Relaxed structures: AgCu4F8

One point defect at a time was put into AgCu4F8: F vacancy (site 1 of 3); Ag-on-Cu antisite (site 1 of 2); Cu vacancy (site 2 of 2). The perfect cell has 26 atoms. Its lattice was held, and the atoms relaxed.

A neutral F vacancy (site 1 of 3) in AgCu4F8 (C2/m), 26-atom cell, spin-polarized, relaxed in r2SCAN:
25
Lattice="0 -5.92 0 5.5633 2.96 -0.1208 2.233 0 11.6207" pbc="T T T"
Cu 2.369 -2.96 0.04
F 1.383 -4.543 0.771
F 1.383 -1.377 0.771
Ag 4.985 -2.96 1.163
F 4.038 0 1.672
Cu 3.44 -1.516 2.65
Cu 3.44 1.516 2.65
F 2.8 -2.96 3.677
F 2.672 0 3.883
F 5.116 -1.436 4.806
F 5.116 1.436 4.806
Cu 3.949 0 5.539
Cu 4.331 -2.96 5.692
Ag 1.353 -2.96 5.801
F 3.238 -4.38 6.541
F 3.238 -1.54 6.541
F 5.418 -2.96 7.704
F 5.43 0 7.7
Cu 4.547 -1.485 8.625
Cu 4.547 1.485 8.625
F 3.661 -2.96 9.514
F 3.65 0 9.471
F 5.631 -1.483 10.799
F 5.631 1.483 10.799
Cu 4.689 0 11.566

A neutral F vacancy (site 1 of 3) in AgCu4F8 (C2/m), 26-atom cell, spin-polarized, relaxed in PBEsol:
25
Lattice="0 -5.9063 0 5.517 2.9531 -0.0466 2.3728 0 11.7725" pbc="T T T"
Cu 2.536 0 0.028
Cu 2.449 -2.953 0.129
F 1.435 -4.53 0.844
F 1.435 -1.376 0.844
Ag 5.014 -2.953 1.195
F 4.24 0 1.799
Cu 3.514 -1.497 2.692
Cu 3.514 1.497 2.692
F 2.766 -2.953 3.59
F 2.724 0 3.855
F 5.061 -1.447 4.912
F 5.061 1.447 4.912
Cu 3.89 0 5.642
Ag 1.309 -2.953 5.811
Cu 4.24 -2.953 5.805
F 3.121 -4.374 6.594
F 3.121 -1.533 6.594
F 5.372 -2.953 7.789
F 5.397 0 7.792
Cu 4.611 -1.484 8.796
Cu 4.611 1.484 8.796
F 3.819 0 9.729
F 3.845 -2.953 9.793
F 5.875 -1.49 11.092
F 5.875 1.49 11.092

A neutral Ag-on-Cu antisite (site 1 of 2) in AgCu4F8 (C2/m), 26-atom cell, spin-polarized, relaxed in r2SCAN:
26
Lattice="0 -5.92 0 5.5633 2.96 -0.1208 2.233 0 11.6207" pbc="T T T"
Cu 2.718 -0.02 0.02
F 1.584 -4.509 0.776
F 1.612 -1.473 0.777
F 3.989 -3.1 1.574
F 4.104 0.365 1.599
Cu 3.34 -4.353 2.845
Ag 3.34 -1.354 2.845
F 2.691 -3.1 4.115
F 2.576 0.365 4.09
F 5.068 -1.473 4.913
F 5.096 1.411 4.913
Cu 3.961 -0.02 5.669
Cu 4.27 -2.996 5.776
Ag 1.292 -3.091 6.024
F 3.207 -1.546 6.639
F 3.252 -4.423 6.718
F 5.397 -2.958 7.781
F 5.405 -0.023 7.817
Cu 4.456 -4.437 8.655
Cu 4.456 -1.505 8.655
F 3.516 -2.958 9.53
F 3.508 -0.023 9.493
F 5.66 1.497 10.592
F 5.705 -1.546 10.672
Ag 7.621 2.829 11.286
Cu 4.643 -2.996 11.534

A neutral Ag-on-Cu antisite (site 1 of 2) in AgCu4F8 (C2/m), 26-atom cell, spin-polarized, relaxed in PBEsol:
26
Lattice="0 -5.9063 0 5.517 2.9531 -0.0466 2.3728 0 11.7725" pbc="T T T"
Cu 2.668 -0.009 0.032
F 1.539 -4.481 0.779
F 1.601 -1.465 0.836
F 4.04 -3.094 1.684
F 4.043 0.304 1.671
Cu 3.352 -4.366 2.92
Ag 3.352 -1.388 2.92
F 2.663 -3.094 4.156
F 2.66 0.304 4.168
F 5.102 -1.465 5.004
F 5.164 1.425 5.06
Cu 4.036 -0.009 5.808
Cu 4.311 -2.979 5.904
Ag 1.359 -3.082 6.109
F 3.241 -1.532 6.737
F 3.286 -4.411 6.834
F 5.459 -2.94 7.907
F 5.486 -0.012 7.97
Cu 4.538 -4.409 8.806
Cu 4.538 -1.496 8.806
F 3.591 -0.012 9.642
F 3.617 -2.94 9.705
F 5.79 1.495 10.778
F 5.835 -1.532 10.875
Ag 7.717 2.824 11.503
Cu 4.765 -2.979 11.708

A neutral Cu vacancy (site 2 of 2) in AgCu4F8 (C2/m), 26-atom cell, spin-polarized, relaxed in r2SCAN:
25
Lattice="0 -5.92 0 5.5633 2.96 -0.1208 2.233 0 11.6207" pbc="T T T"
Cu 2.652 -2.96 -0.052
Ag 0.25 0 0.096
F 1.853 -4.304 1.033
F 1.853 -1.616 1.033
F 4.246 -2.96 1.87
F 4.159 0 1.918
Cu 3.219 -4.463 2.644
Cu 3.219 -1.457 2.644
F 2.54 -2.96 3.711
F 2.552 0 3.822
F 4.854 -1.447 4.922
F 4.854 1.447 4.922
Cu 3.765 0 5.678
Ag 1.134 -2.96 5.785
Cu 4.058 -2.96 5.811
F 2.966 -4.403 6.561
F 2.966 -1.517 6.561
F 5.245 -2.96 7.711
F 5.28 0 7.725
Cu 4.574 -1.482 8.829
Cu 4.574 1.482 8.829
F 3.533 -2.96 9.531
F 3.593 0 9.574
F 5.788 -1.681 10.526
F 5.788 1.681 10.526

A neutral Cu vacancy (site 2 of 2) in AgCu4F8 (C2/m), 26-atom cell, spin-polarized, relaxed in PBEsol:
25
Lattice="0 -5.9063 0 5.517 2.9531 -0.0466 2.3728 0 11.7725" pbc="T T T"
Cu 2.636 -2.953 -0.02
Ag 0.28 0 0.135
F 1.817 -4.265 0.983
F 1.817 -1.642 0.983
F 4.246 -2.953 1.884
F 4.155 0 1.927
Cu 3.259 -4.452 2.722
Cu 3.259 -1.454 2.722
F 2.551 -2.953 3.737
F 2.58 0 3.853
F 4.93 -1.441 5.051
F 4.93 1.441 5.051
Cu 3.801 0 5.775
Ag 1.193 -2.953 5.877
Cu 4.103 -2.953 5.928
F 2.971 -4.395 6.647
F 2.971 -1.512 6.647
F 5.287 -2.953 7.868
F 5.378 0 7.956
Cu 4.638 -1.484 8.985
Cu 4.638 1.484 8.985
F 3.637 -2.953 9.741
F 3.712 0 9.826
F 5.902 -1.701 10.772
F 5.902 1.701 10.772
